Relaxed structures: Na2FCl

In Na2FCl, every Na atom was replaced by Li or Ag. Each began in the structure of Na2FCl, and the atoms and the lattice relaxed within its symmetry.

Na2FCl (P4/mmm), unstable to distortion according to a learned potential, relaxed in LAK (VASP):
{"group": "P4/mmm", "cell": {"a": 3.67, "c": 5.148}, "sites": [["Cl", "1b", 0, 0, 0.5], ["F", "1c", 0.5, 0.5, 0], ["Na", "1a", 0, 0, 0], ["Na", "1d", 0.5, 0.5, 0.5]]}

Na2FCl (P4/mmm), unstable to distortion according to a learned potential, relaxed in PBE+D3(BJ) (CP2K):
{"group": "P4/mmm", "cell": {"a": 3.723, "c": 5.233}, "sites": [["Cl", "1b", 0, 0, 0.5], ["F", "1c", 0.5, 0.5, 0], ["Na", "1a", 0, 0, 0], ["Na", "1d", 0.5, 0.5, 0.5]]}

Li2FCl (P4/mmm), unstable to distortion according to a learned potential, relaxed in PBE+D3(BJ) (CP2K):
{"group": "P4/mmm", "cell": {"a": 3.317, "c": 4.575}, "sites": [["Cl", "1b", 0, 0, 0.5], ["F", "1c", 0.5, 0.5, 0], ["Li", "1a", 0, 0, 0], ["Li", "1d", 0.5, 0.5, 0.5]]}

Ag2FCl (P4/mmm), unstable to distortion according to a learned potential, relaxed in PBEsol (VASP):
{"group": "P4/mmm", "cell": {"a": 3.721, "c": 5.007}, "sites": [["Ag", "1a", 0, 0, 0], ["Ag", "1d", 0.5, 0.5, 0.5], ["Cl", "1b", 0, 0, 0.5], ["F", "1c", 0.5, 0.5, 0]]}

Ag2FCl (P4/mmm), unstable to distortion according to a learned potential, relaxed in LAK (VASP):
{"group": "P4/mmm", "cell": {"a": 3.848, "c": 5.196}, "sites": [["Ag", "1a", 0, 0, 0], ["Ag", "1d", 0.5, 0.5, 0.5], ["Cl", "1b", 0, 0, 0.5], ["F", "1c", 0.5, 0.5, 0]]}

Ag2FCl (P4/mmm), unstable to distortion according to a learned potential, relaxed in PBE+D3(BJ) (CP2K):
{"group": "P4/mmm", "cell": {"a": 3.761, "c": 5.115}, "sites": [["Ag", "1a", 0, 0, 0], ["Ag", "1d", 0.5, 0.5, 0.5], ["Cl", "1b", 0, 0, 0.5], ["F", "1c", 0.5, 0.5, 0]]}

Ag2FCl (P4/mmm), held on the lattice of Na2FCl, relaxed in PBEsol (VASP):
{"group": "P4/mmm", "cell": {"a": 3.71, "c": 5.214}, "sites": [["Ag", "1a", 0, 0, 0], ["Ag", "1d", 0.5, 0.5, 0.5], ["Cl", "1b", 0, 0, 0.5], ["F", "1c", 0.5, 0.5, 0]]}

Ag2FCl (P4/mmm), held on the lattice of Na2FCl, relaxed in PBE+D3(BJ) (CP2K):
{"group": "P4/mmm", "cell": {"a": 3.723, "c": 5.232}, "sites": [["Ag", "1a", 0, 0, 0], ["Ag", "1d", 0.5, 0.5, 0.5], ["Cl", "1b", 0, 0, 0.5], ["F", "1c", 0.5, 0.5, 0]]}
